Tetragonal CsKTe from first principles

This crystal was derived from CsKS (P42/mmc) by replacing S by Te.

How was it computed?
VASP relaxed the cell in HSE06, with PBE PAW potentials (K_sv, Te_GW, Cs_sv), a 450 eV cutoff, Gaussian smearing of 0.02 eV, 25% exact exchange screened at 0.2 1/Å, and energies, forces and stresses corrected to twice the k-points along each axis by r2SCAN's change. A copy was also relaxed with r2SCAN (VASP) and the machine-learned potential MACE-MPA-0.

Computing times, on virtual CPUs of a shared Intel Xeon server
Method | k-points | One run
HSE06 (VASP) | 3×3×2 | 7.1 min on 1 CPU
r2SCAN (VASP) | 5×5×3 | 2.5 min on 1 CPU
r2SCAN+rVV10 (VASP) | 5×5×3 | 5.8 min on 1 CPU
RS-DDH (VASP) | 3×3×2 | 3.1 min on 2 CPUs
MACE-MPA-0 | n/a | under 1 s on 1 CPU
One run is the wall time to compute the 6-atom cell from scratch, at fixed geometry with those k-points, plus any analysis of its bands, orbitals and charges, which differs between methods. One run of RS-DDH (VASP) leaves out the run for its permittivity. Semilocal runs correct the energies, forces and stresses of HSE06 (VASP) for a coarse k-mesh, and a single run's time leaves them out.

Spin-orbit coupling is left out of the properties listed below, though the crystal holds Te. The HSE06 k-mesh is coarse, which can put its gap about 0.05 eV off.

What does the calculation predict?
Property | HSE06 | r2SCAN | MACE-MPA-0
Band gap (eV) | 2.37 | 1.99 | n/a
Formation energy (eV/atom) | −1.109 | −1.192 | −1.021
Volume per atom (Å³) | 53.77 | 53.89 | 53.48
Bulk modulus (GPa) | n/a | n/a | 12
Harmonic-mean electron mass (m_e) | n/a | 0.334 | n/a
Harmonic-mean hole mass (m_e) | n/a | 1.91 | n/a

In HSE06 the gap is indirect; the conduction edge is mainly Te s and K s. PBEsol+D3(BJ) in the program VASP disagrees on the volume per atom, giving 48.31 Å³. The hybrid RS-DDH in the program VASP disagrees on the band gap, giving 3.17 eV.

What is known of its stability?
At 0 K, HSE06 finds no imaginary vibration at the zone centre, though MACE-MPA-0 finds a vibration that is very soft or unstable.

Where are the atoms?
The crystal is tetragonal (P42/mmc). Its primitive cell in POSCAR format:
CsKTe
1.0
6.1202 0 0
0 6.1202 0
0 0 8.6139
Te K Cs
2 2 2
Direct
0 0.5 0
0.5 0 0.5
0.5 0.5 0.25
0.5 0.5 0.75
0 0 0.25
0 0 0.75